Relaxed structures: La2Lu2N3F3

Biaxial strain was applied to La2Lu2N3F3 in the (001) plane. Positive strain is tensile. Indices refer to the conventional cell of the ordered crystal (Pm). The atoms and the rest of the lattice relaxed, so that the only stress is the imposed one.

La2Lu2N3F3 (Pm), -2% biaxial strain in the (001) plane, relaxed in r2SCAN (VASP):
{"group": "Pm", "cell": {"a": 5.933, "b": 3.633, "c": 7.176, "beta": 92.47}, "sites": [["F", "1a", 0.3639, 0, 0.3756], ["F", "1a", 0.7552, 0, 0.6364], ["F", "1b", 0.0059, 0.5, 0.4403], ["La", "1a", 0.1978, 0, 0.6879], ["La", "1b", 0.2332, 0.5, 0.1373], ["Lu", "1a", 0.7436, 0, 0.3109], ["Lu", "1b", 0.7346, 0.5, 0.9034], ["N", "1a", 0.9702, 0, 0.005], ["N", "1b", 0.3695, 0.5, 0.8222], ["N", "1b", 0.6263, 0.5, 0.1811]]}

La2Lu2N3F3 (Pm), -2% biaxial strain in the (001) plane, relaxed in PBEsol (VASP):
{"group": "Pm", "cell": {"a": 5.87, "b": 3.616, "c": 7.125, "beta": 92.28}, "sites": [["F", "1a", 0.3639, 0, 0.375], ["F", "1a", 0.7541, 0, 0.637], ["F", "1b", 0.0067, 0.5, 0.4421], ["La", "1a", 0.196, 0, 0.6888], ["La", "1b", 0.2322, 0.5, 0.1376], ["Lu", "1a", 0.744, 0, 0.3097], ["Lu", "1b", 0.7349, 0.5, 0.902], ["N", "1a", 0.9719, 0, 0.0036], ["N", "1b", 0.3683, 0.5, 0.8239], ["N", "1b", 0.628, 0.5, 0.1804]]}

La2Lu2N3F3 (Pm), -1% biaxial strain in the (001) plane, relaxed in r2SCAN (VASP):
{"group": "Pm", "cell": {"a": 5.994, "b": 3.67, "c": 7.102, "beta": 92.43}, "sites": [["F", "1a", 0.3638, 0, 0.3742], ["F", "1a", 0.7575, 0, 0.6362], ["F", "1b", 0.0069, 0.5, 0.4419], ["La", "1a", 0.197, 0, 0.688], ["La", "1b", 0.2346, 0.5, 0.1391], ["Lu", "1a", 0.7444, 0, 0.3081], ["Lu", "1b", 0.733, 0.5, 0.9019], ["N", "1a", 0.9684, 0, 0.0081], ["N", "1b", 0.3693, 0.5, 0.8204], ["N", "1b", 0.6251, 0.5, 0.182]]}

La2Lu2N3F3 (Pm), -1% biaxial strain in the (001) plane, relaxed in PBEsol (VASP):
{"group": "Pm", "cell": {"a": 5.93, "b": 3.653, "c": 7.048, "beta": 92.22}, "sites": [["F", "1a", 0.3636, 0, 0.3735], ["F", "1a", 0.7565, 0, 0.6372], ["F", "1b", 0.0075, 0.5, 0.4441], ["La", "1a", 0.1952, 0, 0.6889], ["La", "1b", 0.2337, 0.5, 0.1396], ["Lu", "1a", 0.7452, 0, 0.3062], ["Lu", "1b", 0.7336, 0.5, 0.9001], ["N", "1a", 0.9698, 0, 0.0073], ["N", "1b", 0.3682, 0.5, 0.8221], ["N", "1b", 0.6267, 0.5, 0.1811]]}

La2Lu2N3F3 (Pm), +1% biaxial strain in the (001) plane, relaxed in r2SCAN (VASP):
{"group": "Pm", "cell": {"a": 6.115, "b": 3.744, "c": 6.956, "beta": 92.18}, "sites": [["F", "1a", 0.3622, 0, 0.371], ["F", "1a", 0.7599, 0, 0.6365], ["F", "1b", 0.0087, 0.5, 0.4473], ["La", "1a", 0.1954, 0, 0.6896], ["La", "1b", 0.238, 0.5, 0.1431], ["Lu", "1a", 0.7456, 0, 0.3019], ["Lu", "1b", 0.7303, 0.5, 0.897], ["N", "1a", 0.9666, 0, 0.0126], ["N", "1b", 0.3692, 0.5, 0.8177], ["N", "1b", 0.6241, 0.5, 0.1832]]}

La2Lu2N3F3 (Pm), +1% biaxial strain in the (001) plane, relaxed in PBEsol (VASP):
{"group": "Pm", "cell": {"a": 6.05, "b": 3.727, "c": 6.908, "beta": 92.05}, "sites": [["F", "1a", 0.3619, 0, 0.3701], ["F", "1a", 0.7593, 0, 0.6371], ["F", "1b", 0.0097, 0.5, 0.4491], ["La", "1a", 0.1938, 0, 0.6901], ["La", "1b", 0.2368, 0.5, 0.1433], ["Lu", "1a", 0.7461, 0, 0.3008], ["Lu", "1b", 0.7306, 0.5, 0.8961], ["N", "1a", 0.9681, 0, 0.0115], ["N", "1b", 0.3682, 0.5, 0.8191], ["N", "1b", 0.6256, 0.5, 0.1829]]}

La2Lu2N3F3 (Pm), +2% biaxial strain in the (001) plane, relaxed in r2SCAN (VASP):
{"group": "Pm", "cell": {"a": 6.176, "b": 3.781, "c": 6.894, "beta": 92.01}, "sites": [["F", "1a", 0.3611, 0, 0.3691], ["F", "1a", 0.7606, 0, 0.636], ["F", "1b", 0.0102, 0.5, 0.4503], ["La", "1a", 0.1947, 0, 0.6907], ["La", "1b", 0.2396, 0.5, 0.145], ["Lu", "1a", 0.7456, 0, 0.2994], ["Lu", "1b", 0.7286, 0.5, 0.8949], ["N", "1a", 0.9662, 0, 0.0138], ["N", "1b", 0.3692, 0.5, 0.8167], ["N", "1b", 0.6241, 0.5, 0.184]]}

La2Lu2N3F3 (Pm), +2% biaxial strain in the (001) plane, relaxed in PBEsol (VASP):
{"group": "Pm", "cell": {"a": 6.11, "b": 3.764, "c": 6.84, "beta": 91.88}, "sites": [["F", "1a", 0.3608, 0, 0.3681], ["F", "1a", 0.7598, 0, 0.637], ["F", "1b", 0.0108, 0.5, 0.4524], ["La", "1a", 0.1932, 0, 0.6911], ["La", "1b", 0.2384, 0.5, 0.1453], ["Lu", "1a", 0.7462, 0, 0.2983], ["Lu", "1b", 0.7289, 0.5, 0.8934], ["N", "1a", 0.968, 0, 0.0129], ["N", "1b", 0.3684, 0.5, 0.8178], ["N", "1b", 0.6255, 0.5, 0.1835]]}

La2Lu2N3F3 (Pm), +2% biaxial strain in the (001) plane, other dimensions held, relaxed in r2SCAN (VASP):
{"group": "Pm", "cell": {"a": 6.176, "b": 3.781, "c": 7.032, "beta": 92.4}, "sites": [["F", "1a", 0.3601, 0, 0.37], ["F", "1a", 0.7667, 0, 0.6308], ["F", "1b", 0.0142, 0.5, 0.4444], ["La", "1a", 0.1959, 0, 0.6899], ["La", "1b", 0.2382, 0.5, 0.1435], ["Lu", "1a", 0.7442, 0, 0.3012], ["Lu", "1b", 0.7284, 0.5, 0.9023], ["N", "1a", 0.962, 0, 0.0135], ["N", "1b", 0.3677, 0.5, 0.8194], ["N", "1b", 0.6226, 0.5, 0.1851]]}

La2Lu2N3F3 (Pm), +2% biaxial strain in the (001) plane, other dimensions held, relaxed in PBEsol (VASP):
{"group": "Pm", "cell": {"a": 6.11, "b": 3.764, "c": 6.977, "beta": 92.2}, "sites": [["F", "1a", 0.3597, 0, 0.369], ["F", "1a", 0.7657, 0, 0.6319], ["F", "1b", 0.0148, 0.5, 0.4466], ["La", "1a", 0.1939, 0, 0.6909], ["La", "1b", 0.2371, 0.5, 0.1439], ["Lu", "1a", 0.7449, 0, 0.2998], ["Lu", "1b", 0.729, 0.5, 0.9006], ["N", "1a", 0.9639, 0, 0.0123], ["N", "1b", 0.3668, 0.5, 0.8208], ["N", "1b", 0.6243, 0.5, 0.1844]]}
